Magnetic moments of Ag2V4O11 (C2/m)

The starting structure is Materials Project mp-19402.

VASP relaxed the atoms and the lattice in PBE+U, with PBE PAW potentials (O, V_pv, Ag), a 520 eV cutoff, Gaussian smearing of 0.05 eV, U = 3.25 eV on V d and 6×6×6 k-points along the computed cell's own vectors. r2SCAN was run once at that geometry, with no U, from the same starting spins. The spins are collinear and spin–orbit coupling is left out, so no moment has an orbital part. An atom's moment is the part within a sphere round it, so the atoms' moments needn't add up to the cell's.

Computing times, on virtual CPUs of a shared server
Method | k-points | Work | Runs | Total CPU time
PBE+U (VASP) | 6×6×6 | 1 cell of 17 atoms, relaxed | 6 | 5.2 h
r2SCAN (VASP) | 6×6×6 | 1 cell of 17 atoms, fixed geometry | 1 | 2.1 h
A total includes any relaxation, mostly from another method's geometry, and further runs for band edges, spin states, other properties or references, whose cells and meshes can differ.

The PBE+U formation energy is against the pure elements, each relaxed by the same method but with no U on V. It includes the fitted corrections of Wang et al. (2021) that the Materials Project uses: −0.687 eV for each O and −1.700 eV for each V. In a test on known compounds, such values lay typically 0.05 eV per atom from measured enthalpies, and over 0.18 in one case of ten. It doesn't show whether the crystal is stable against other compounds.

The crystal is monoclinic (C2/m). Its 17-atom cell in extended XYZ format, in Å:
17
Lattice="0 -3.6148 0 -7.7707 1.8074 -0.0419 -2.0192 1.8074 -7.6512" pbc="T T T"
O -5.963 0 -2.488
O -3.827 0 -5.205
O -6.924 0 -4.989
O -2.866 0 -2.704
O -7.138 0 -7.583
O -2.652 0 -0.11
O 0 0 0
O -8.701 1.807 -6.019
O -1.813 -1.807 -4.514
O -7.977 1.807 -3.179
O -1.088 -1.807 -1.674
V -7.429 0 -3.284
V -2.361 0 -4.409
V -8.398 0 -6.534
V -1.392 0 -1.16
Ag -4.39 -1.807 -2.12
Ag -5.4 1.807 -5.573

Spin moments in μB, in the same order of atoms:
PBE+U: 0.00 0.00 0.00 0.00 0.00 0.00 0.00 0.00 0.00 0.00 0.00 0.00 0.00 0.00 0.00 0.00 0.00
r2SCAN: 0.00 0.00 0.00 0.00 0.00 0.00 0.00 0.00 0.00 0.00 0.00 0.00 0.00 0.00 0.00 0.00 0.00

Property | Method and value
Net spin moment of the 17-atom cell | PBE+U gives 0.00 μB, r2SCAN gives 0.00 μB
Formation energy | PBE+U gives −1.972 eV/atom
Volume | PBE+U gives 12.62 Å³ per atom

In PBE+U the state given has no atom with a moment of 0.1 μB or more, and a gap at the computed k-points. Its spins started with sizes of 3 μB on V. The crystal was first relaxed from a start with parallel spins, and two other patterns of signs were then tried at that geometry. Both ended with much the same moments as the first. An order that wasn't tried may lie lower. The relaxation kept the symmetry of the atoms and their starting spins. Any distortions of under 0.02 Å were then averaged out.